Relaxed structures: Sn2S2SeTe

In Sn2S2SeTe, every Sn atom was replaced by V, Ge or Hf. Each began in the structure of Sn2S2SeTe, and the atoms and the lattice relaxed within its symmetry.

Sn2S2SeTe (P3m1), relaxed in r2SCAN+rVV10 (VASP):
{"group": "P3m1", "cell": {"a": 3.811, "c": 12.38}, "sites": [["S", "1b", "1/3", "2/3", 0.7421], ["S", "1c", "2/3", "1/3", 0.2608], ["Se", "1a", 0, 0, 0.5037], ["Sn", "1b", "1/3", "2/3", 0.3768], ["Sn", "1c", "2/3", "1/3", 0.8577], ["Te", "1a", 0, 0, 0.009]]}

V2S2SeTe (P3m1), spin-polarized, relaxed in PBE+D3(BJ) (VASP):
{"group": "P3m1", "cell": {"a": 3.292, "c": 11.968}, "sites": [["S", "1b", "1/3", "2/3", 0.7435], ["S", "1c", "2/3", "1/3", 0.2584], ["Se", "1a", 0, 0, 0.5082], ["Te", "1a", 0, 0, 0.0136], ["V", "1b", "1/3", "2/3", 0.373], ["V", "1c", "2/3", "1/3", 0.8533]]}

Ge2S2SeTe (P3m1), relaxed in PBE+D3(BJ) (VASP):
{"group": "P3m1", "cell": {"a": 3.487, "c": 12.494}, "sites": [["Ge", "1b", "1/3", "2/3", 0.3773], ["Ge", "1c", "2/3", "1/3", 0.8448], ["S", "1b", "1/3", "2/3", 0.7377], ["S", "1c", "2/3", "1/3", 0.2657], ["Se", "1a", 0, 0, 0.4997], ["Te", "1a", 0, 0, 0.0247]]}

Hf2S2SeTe (P3m1), relaxed in PBE+D3(BJ) (VASP) (doubtful):
{"group": "P3m1", "cell": {"a": 3.686, "c": 12.335}, "sites": [["Hf", "1b", "1/3", "2/3", 0.3737], ["Hf", "1c", "2/3", "1/3", 0.8537], ["S", "1b", "1/3", "2/3", 0.7454], ["S", "1c", "2/3", "1/3", 0.2606], ["Se", "1a", 0, 0, 0.5051], ["Te", "1a", 0, 0, 0.0115]]}

Hf2S2SeTe (P3m1), relaxed in r2SCAN+rVV10 (VASP):
{"group": "P3m1", "cell": {"a": 3.734, "c": 12.553}, "sites": [["Hf", "1b", "1/3", "2/3", 0.3746], ["Hf", "1c", "2/3", "1/3", 0.8538], ["S", "1b", "1/3", "2/3", 0.7495], ["S", "1c", "2/3", "1/3", 0.2659], ["Se", "1a", 0, 0, 0.5009], ["Te", "1a", 0, 0, 0.0053]]}

V2S2SeTe (P3m1), held on the lattice of Sn2S2SeTe, spin-polarized, relaxed in PBE+D3(BJ) (VASP):
{"group": "P3m1", "cell": {"a": 3.803, "c": 11.954}, "sites": [["S", "1b", "1/3", "2/3", 0.7717], ["S", "1c", "2/3", "1/3", 0.2777], ["Se", "1a", 0, 0, 0.488], ["Te", "1a", 0, 0, 0.9994], ["V", "1b", "1/3", "2/3", 0.3656], ["V", "1c", "2/3", "1/3", 0.8476]]}
